Relaxed structures: MnFe4Co3

Biaxial strain was applied to MnFe4Co3 in the (001) plane. Positive strain is tensile. Indices refer to the conventional cell of the ordered crystal (Cmm2). The atoms and the rest of the lattice relaxed, so that the only stress is the imposed one.

MnFe4Co3 (Cmm2), -1.5% biaxial strain in the (001) plane, spin-polarized, relaxed in PBE (VASP):
{"group": "Cmm2", "cell": {"a": 2.768, "b": 3.974, "c": 16.255}, "sites": [["Co", "2a", 0, 0, 0.2504], ["Co", "2b", 0, 0.5, 0.6252], ["Co", "2b", 0, 0.5, 0.8744], ["Fe", "2a", 0, 0, 0.7498], ["Fe", "2a", 0, 0, 0.9992], ["Fe", "2b", 0, 0.5, 0.1257], ["Fe", "2b", 0, 0.5, 0.375], ["Mn", "2a", 0, 0, 0.5002]]}

MnFe4Co3 (Cmm2), -0.75% biaxial strain in the (001) plane, spin-polarized, relaxed in PBE (VASP):
{"group": "Cmm2", "cell": {"a": 2.789, "b": 4.005, "c": 16.17}, "sites": [["Co", "2a", 0, 0, 0.7496], ["Co", "2b", 0, 0.5, 0.1256], ["Co", "2b", 0, 0.5, 0.3748], ["Fe", "2a", 0, 0, 0.0008], ["Fe", "2a", 0, 0, 0.2502], ["Fe", "2b", 0, 0.5, 0.625], ["Fe", "2b", 0, 0.5, 0.8743], ["Mn", "2a", 0, 0, 0.4998]]}

MnFe4Co3 (Cmm2), +0.75% biaxial strain in the (001) plane, spin-polarized, relaxed in PBE (VASP):
{"group": "Cmm2", "cell": {"a": 2.832, "b": 4.065, "c": 16.0}, "sites": [["Co", "2a", 0, 0, 0.2505], ["Co", "2b", 0, 0.5, 0.6252], ["Co", "2b", 0, 0.5, 0.8743], ["Fe", "2a", 0, 0, 0.7498], ["Fe", "2a", 0, 0, 0.9992], ["Fe", "2b", 0, 0.5, 0.1258], ["Fe", "2b", 0, 0.5, 0.3749], ["Mn", "2a", 0, 0, 0.5003]]}

MnFe4Co3 (Cmm2), +1.5% biaxial strain in the (001) plane, spin-polarized, relaxed in PBE (VASP):
{"group": "Cmm2", "cell": {"a": 2.853, "b": 4.095, "c": 15.913}, "sites": [["Co", "2a", 0, 0, 0.7495], ["Co", "2b", 0, 0.5, 0.1257], ["Co", "2b", 0, 0.5, 0.3748], ["Fe", "2a", 0, 0, 0.0008], ["Fe", "2a", 0, 0, 0.2503], ["Fe", "2b", 0, 0.5, 0.6251], ["Fe", "2b", 0, 0.5, 0.8741], ["Mn", "2a", 0, 0, 0.4997]]}

MnFe4Co3 (Cmm2), +1.5% biaxial strain in the (001) plane, other dimensions held, spin-polarized, relaxed in PBE (VASP):
{"group": "Cmm2", "cell": {"a": 2.853, "b": 4.095, "c": 16.086}, "sites": [["Co", "2a", 0, 0, 0.7496], ["Co", "2b", 0, 0.5, 0.1256], ["Co", "2b", 0, 0.5, 0.3747], ["Fe", "2a", 0, 0, 0.0009], ["Fe", "2a", 0, 0, 0.2502], ["Fe", "2b", 0, 0.5, 0.6253], ["Fe", "2b", 0, 0.5, 0.8741], ["Mn", "2a", 0, 0, 0.4996]]}
